Relaxed structures from a DFT study of In2O3 (Ia-3) with Tl on 3.12% of the In sites (9.5×10²⁰ cm⁻³); periodic array of neutral dopants, site beside 6 O, at the undoped r2SCAN lattice

They can include metastable forms, forms that only their symmetry keeps from distorting, and reference structures, such as a clean host or a free molecule. Many lattices were held, and may come from another functional.

A doped cell (31 In, 48 O and 1 Tl atoms), relaxed in r2SCAN on the undoped crystal's lattice:
80
Lattice="10.1568 0 0 0 10.1568 0 0 0 10.1568" pbc="T T T"
Tl 0 0 0
In 5.078 0 0
In 0 5.078 0
In 5.078 5.078 0
In 7.61 7.265 0.002
In 2.558 7.941 0.014
O 3.641 1.337 0.969
O 6.495 3.742 0.968
O 1.424 6.403 0.972
O 8.683 8.787 1.034
O 0.969 3.641 1.337
O 6.043 6.498 1.345
O 4.124 8.731 1.344
O 6.403 0.972 1.424
O 9.123 1.473 1.37
O 3.738 4.11 1.426
O 8.813 6.033 1.426
O 1.37 9.123 1.473
In 5.073 2.539 2.195
In 10.143 7.599 2.216
In 2.195 5.073 2.539
In 7.271 5.075 2.542
In 2.891 10.155 2.547
In 7.941 0.014 2.558
In 10.155 2.547 2.891
In 5.082 7.615 2.886
O 1.337 0.969 3.641
O 4.11 1.426 3.738
O 6.044 3.653 3.737
O 8.812 4.113 3.659
O 3.737 6.044 3.653
O 0.968 6.495 3.742
O 6.415 9.189 3.662
O 9.185 8.733 3.754
O 8.731 1.344 4.124
O 1.426 3.738 4.11
O 6.504 6.42 4.113
O 3.659 8.812 4.113
In 0 0 5.078
In 5.078 0 5.078
In 2.539 2.195 5.073
In 7.615 2.886 5.082
In 0 5.078 5.078
In 5.078 5.078 5.078
In 2.542 7.271 5.075
In 7.618 7.961 5.084
O 6.498 1.345 6.043
O 3.653 3.737 6.044
O 8.731 6.419 6.047
O 1.426 8.813 6.033
O 0.972 1.424 6.403
O 9.189 3.662 6.415
O 4.113 6.504 6.42
O 6.047 8.731 6.419
O 3.742 0.968 6.495
O 6.42 4.113 6.504
O 1.345 6.043 6.498
O 8.819 9.187 6.516
In 5.075 2.542 7.271
In 0.002 7.61 7.265
In 7.265 0.002 7.61
In 2.886 5.082 7.615
In 7.961 5.084 7.618
In 2.216 10.143 7.599
In 0.014 2.558 7.941
In 5.084 7.618 7.961
O 8.787 1.034 8.683
O 1.344 4.124 8.731
O 6.419 6.047 8.731
O 3.754 9.185 8.733
O 6.033 1.426 8.813
O 4.113 3.659 8.812
O 9.187 6.516 8.819
O 1.034 8.683 8.787
O 1.473 1.37 9.123
O 8.733 3.754 9.185
O 3.662 6.415 9.189
O 6.516 8.819 9.187
In 7.599 2.216 10.143
In 2.547 2.891 10.155

A doped cell (31 In, 48 O and 1 Tl atoms), relaxed in r2SCAN on the undoped crystal's lattice:
80
Lattice="10.1568 0 0 0 10.1568 0 0 0 10.1568" pbc="T T T"
In 0.002 0.001 0.001
In 5.081 0.006 0.003
In 7.621 2.19 0.01
In 2.541 2.887 0.002
In 0.013 5.09 0.009
In 5.063 5.086 0.018
In 7.611 7.293 0.019
In 2.539 7.968 0.004
O 3.658 1.345 0.97
O 6.502 3.742 0.962
O 1.429 6.426 0.975
O 8.736 8.823 0.976
O 9.195 1.42 1.346
O 0.978 3.658 1.347
O 4.113 8.737 1.345
O 6.424 0.971 1.428
O 3.736 4.11 1.43
O 8.816 6.055 1.43
O 6.046 6.506 1.357
O 1.344 9.192 1.424
In 5.08 2.539 2.193
In 0.004 7.621 2.201
In 2.886 0.002 2.541
In 7.967 0.002 2.541
In 2.196 5.081 2.541
In 7.277 5.081 2.541
In 0.004 2.54 2.881
In 5.08 7.622 2.89
O 1.344 0.97 3.656
O 4.113 1.423 3.737
O 6.047 3.656 3.724
O 8.816 4.106 3.651
O 3.736 6.051 3.652
O 0.978 6.503 3.735
O 9.194 8.74 3.737
O 6.423 9.19 3.654
O 8.737 1.339 4.105
O 1.429 3.735 4.106
O 6.503 6.42 4.12
O 3.658 8.816 4.112
In 0.003 0.003 5.081
In 2.539 2.193 5.077
In 7.611 2.869 5.062
In 0.013 5.072 5.072
In 5.063 5.076 5.064
In 2.541 7.275 5.08
In 7.621 7.971 5.073
In 5.081 10.155 5.079
O 6.502 1.333 6.046
O 3.642 3.735 6.048
O 8.793 6.458 5.995
O 1.43 8.818 6.046
O 0.977 1.42 6.424
O 9.208 3.606 6.387
O 4.113 6.502 6.42
O 6.05 8.732 6.422
O 3.738 0.964 6.501
O 6.379 4.076 6.462
O 1.348 6.046 6.504
O 8.818 9.197 6.502
In 5.065 2.527 7.277
In 0.012 7.627 7.269
In 2.198 0.002 7.619
In 7.278 0.003 7.619
In 2.886 5.08 7.619
Tl 7.947 5.08 7.619
In 0.011 2.535 7.969
In 5.065 7.634 7.961
O 8.817 0.966 8.736
O 1.349 4.115 8.735
O 3.739 9.198 8.737
O 6.051 1.43 8.816
O 4.113 3.659 8.818
O 6.38 6.085 8.775
O 0.977 8.741 8.814
O 9.208 6.555 8.851
O 1.43 1.343 9.192
O 8.793 3.704 9.245
O 3.644 6.426 9.19
O 6.502 8.829 9.191
